Trigonal NaGeBiTe3 from first principles

The starting structure is a calculated one, made by putting other elements into a structure from the Materials Project or the Crystallography Open Database and relaxing it with the learned potential PET-OMat.

We optimised the atoms and lattice with plane-wave HSE06 in VASP, keeping the symmetry. For comparison we relaxed it with r2SCAN (VASP) and the machine-learned potential PET-OMat-S.

Computing times, on virtual CPUs of a shared Intel Xeon server
Method | k-points | One run
HSE06 (VASP) | 5×5×2 | not given
r2SCAN (VASP) | 6×6×2 | not given
SCAN (GPAW) | 6×6×2 | 1.9 min on 2 CPUs
rMGGAC (VASP) | 6×6×2 | not given
DD-r2SCANH (VASP) | 4×4×1 | not given
PET-OMat-S | n/a | under 1 s on 1 CPU
One run is the wall time to compute the 6-atom cell from scratch, at fixed geometry with those k-points, plus any analysis of its bands, orbitals and charges, which differs between methods. One run of DD-r2SCANH (VASP) leaves out the run for its permittivity. Semilocal runs correct the energies, forces and stresses of HSE06 (VASP) for a coarse k-mesh, and a single run's time leaves them out.

Spin-orbit coupling is left out of the properties listed below, though the crystal holds Bi and Te. The HSE06 k-mesh is coarse, which can put its gap about 0.05 eV off.

Property | HSE06 | r2SCAN | PET-OMat-S
Band gap (eV) | 1.36 | 1.21 | n/a
Formation energy (eV/atom) | −0.402 | −0.421 | −0.383
Volume per atom (Å³) | 30.86 | 31.00 | 31.74
Bulk modulus (GPa) | n/a | n/a | 31
Harmonic-mean electron mass (m_e) | 0.181 | 0.211 | n/a
Harmonic-mean hole mass (m_e) | 0.44 | 0.46 | n/a

In HSE06 the gap is indirect; the conduction edge is mainly Bi p and Te s. PBEsol in the program GPAW disagrees on the band gap, giving 0.82 eV. All-electron PBEsol in the program FLEUR disagrees on the band gap, giving 0.84 eV.

At 0 K, PET-OMat-S finds no imaginary vibration in a supercell of 24 atoms.

data_NaGeBiTe3
_symmetry_space_group_name_H-M 'P3m1'
_symmetry_Int_Tables_number 156
_cell_length_a 4.357
_cell_length_b 4.357
_cell_length_c 11.261
_cell_angle_alpha 90
_cell_angle_beta 90
_cell_angle_gamma 120
loop_
_atom_site_label
_atom_site_fract_x
_atom_site_fract_y
_atom_site_fract_z
Na1 0 0 0.0012
Ge1 0.6667 0.3333 0.6857
Te1 0 0 0.5116
Te2 0.3333 0.6667 0.8137
Te3 0.6667 0.3333 0.1826
Bi1 0.3333 0.6667 0.3475